Relaxed structures: Sn2GeSiO8

In Sn2GeSiO8, every Ge atom was replaced by Hf or Pb. Each began in the structure of Sn2GeSiO8, and the atoms and the lattice relaxed within its symmetry.

Sn2GeSiO8 (C2/m), relaxed in r2SCAN (our DFT code):
{"group": "C2/m", "cell": {"a": 9.046, "b": 5.99, "c": 4.541, "beta": 91.18}, "sites": [["Ge", "2a", 0, 0, 0], ["O", "4i", 0.1407, 0, 0.2983], ["O", "4i", 0.1439, 0.5, 0.2781], ["O", "8j", 0.0905, 0.2625, 0.8208], ["Si", "2b", 0, 0.5, 0], ["Sn", "4f", 0.25, 0.25, 0.5]]}

Sn2GeSiO8 (C2/m), relaxed in PBEsol (our DFT code):
{"group": "C2/m", "cell": {"a": 9.065, "b": 6.011, "c": 4.554, "beta": 91.11}, "sites": [["Ge", "2a", 0, 0, 0], ["O", "4i", 0.1401, 0, 0.3], ["O", "4i", 0.1442, 0.5, 0.2782], ["O", "8j", 0.0905, 0.263, 0.8215], ["Si", "2b", 0, 0.5, 0], ["Sn", "4f", 0.25, 0.25, 0.5]]}

Sn2GeSiO8 (C2/m), relaxed in AM05 (VASP):
{"group": "C2/m", "cell": {"a": 9.096, "b": 6.02, "c": 4.571, "beta": 91.06}, "sites": [["Ge", "2a", 0, 0, 0], ["O", "4i", 0.1405, 0, 0.3019], ["O", "4i", 0.1443, 0.5, 0.2781], ["O", "8j", 0.0905, 0.2638, 0.8217], ["Si", "2b", 0, 0.5, 0], ["Sn", "4f", 0.25, 0.25, 0.5]]}

Sn2GeSiO8 (C2/m), relaxed in r2SCAN+rVV10 (VASP):
{"group": "C2/m", "cell": {"a": 9.029, "b": 5.999, "c": 4.533, "beta": 91.15}, "sites": [["Ge", "2a", 0, 0, 0], ["O", "4i", 0.1403, 0, 0.2986], ["O", "4i", 0.1436, 0.5, 0.2777], ["O", "8j", 0.0907, 0.2626, 0.8209], ["Si", "2b", 0, 0.5, 0], ["Sn", "4f", 0.25, 0.25, 0.5]]}

Sn2HfSiO8 (C2/m), relaxed in r2SCAN (our DFT code):
{"group": "C2/m", "cell": {"a": 9.116, "b": 6.188, "c": 4.682, "beta": 90.57}, "sites": [["Hf", "2a", 0, 0, 0], ["O", "4i", 0.1396, 0, 0.6642], ["O", "4i", 0.1509, 0.5, 0.7302], ["O", "8j", 0.0924, 0.2814, 0.1816], ["Si", "2b", 0, 0.5, 0], ["Sn", "4f", 0.25, 0.25, 0.5]]}

Sn2HfSiO8 (C2/m), relaxed in PBEsol (our DFT code):
{"group": "C2/m", "cell": {"a": 9.123, "b": 6.199, "c": 4.688, "beta": 90.59}, "sites": [["Hf", "2a", 0, 0, 0], ["O", "4i", 0.1389, 0, 0.664], ["O", "4i", 0.1513, 0.5, 0.7311], ["O", "8j", 0.092, 0.2807, 0.181], ["Si", "2b", 0, 0.5, 0], ["Sn", "4f", 0.25, 0.25, 0.5]]}

Sn2HfSiO8 (C2/m), relaxed in AM05 (VASP):
{"group": "C2/m", "cell": {"a": 9.148, "b": 6.188, "c": 4.69, "beta": 90.52}, "sites": [["Hf", "2a", 0, 0, 0], ["O", "4i", 0.1393, 0, 0.6667], ["O", "4i", 0.1508, 0.5, 0.7306], ["O", "8j", 0.0917, 0.2796, 0.1806], ["Si", "2b", 0, 0.5, 0], ["Sn", "4f", 0.25, 0.25, 0.5]]}

Sn2PbSiO8 (C2/m), relaxed in PBEsol (our DFT code):
{"group": "C2/m", "cell": {"a": 9.12, "b": 6.286, "c": 4.75, "beta": 90.45}, "sites": [["O", "4i", 0.1356, 0, 0.6454], ["O", "4i", 0.1531, 0.5, 0.7279], ["O", "8j", 0.0945, 0.2904, 0.1819], ["Pb", "2a", 0, 0, 0], ["Si", "2b", 0, 0.5, 0], ["Sn", "4f", 0.25, 0.25, 0.5]]}

Sn2PbSiO8 (C2/m), relaxed in AM05 (VASP):
{"group": "C2/m", "cell": {"a": 9.158, "b": 6.286, "c": 4.768, "beta": 90.55}, "sites": [["O", "4i", 0.1359, 0, 0.6433], ["O", "4i", 0.1529, 0.5, 0.7274], ["O", "8j", 0.0947, 0.291, 0.1814], ["Pb", "2a", 0, 0, 0], ["Si", "2b", 0, 0.5, 0], ["Sn", "4f", 0.25, 0.25, 0.5]]}

Sn2PbSiO8 (C2/m), relaxed in r2SCAN+rVV10 (VASP):
{"group": "C2/m", "cell": {"a": 9.068, "b": 6.284, "c": 4.73, "beta": 90.43}, "sites": [["O", "4i", 0.1358, 0, 0.6464], ["O", "4i", 0.1522, 0.5, 0.7282], ["O", "8j", 0.095, 0.2906, 0.1822], ["Pb", "2a", 0, 0, 0], ["Si", "2b", 0, 0.5, 0], ["Sn", "4f", 0.25, 0.25, 0.5]]}

Sn2PbSiO8 (C2/m), held on the lattice of Sn2GeSiO8, relaxed in r2SCAN (our DFT code):
{"group": "C2/m", "cell": {"a": 9.046, "b": 5.99, "c": 4.541, "beta": 91.18}, "sites": [["O", "4i", 0.1277, 0, 0.3714], ["O", "4i", 0.1389, 0.5, 0.289], ["O", "8j", 0.1035, 0.2885, 0.8306], ["Pb", "2a", 0, 0, 0], ["Si", "2b", 0, 0.5, 0], ["Sn", "4f", 0.25, 0.25, 0.5]]}

Sn2PbSiO8 (C2/m), held on the lattice of Sn2GeSiO8, relaxed in PBEsol (our DFT code):
{"group": "C2/m", "cell": {"a": 9.065, "b": 6.011, "c": 4.554, "beta": 91.11}, "sites": [["O", "4i", 0.126, 0, 0.3755], ["O", "4i", 0.1376, 0.5, 0.2921], ["O", "8j", 0.1047, 0.2885, 0.8339], ["Pb", "2a", 0, 0, 0], ["Si", "2b", 0, 0.5, 0], ["Sn", "4f", 0.25, 0.25, 0.5]]}

Sn2PbSiO8 (C2/m), held on the lattice of Sn2GeSiO8, relaxed in AM05 (VASP):
{"group": "C2/m", "cell": {"a": 9.096, "b": 6.02, "c": 4.571, "beta": 91.06}, "sites": [["O", "4i", 0.1261, 0, 0.3792], ["O", "4i", 0.1371, 0.5, 0.2923], ["O", "8j", 0.1051, 0.2896, 0.8345], ["Pb", "2a", 0, 0, 0], ["Si", "2b", 0, 0.5, 0], ["Sn", "4f", 0.25, 0.25, 0.5]]}
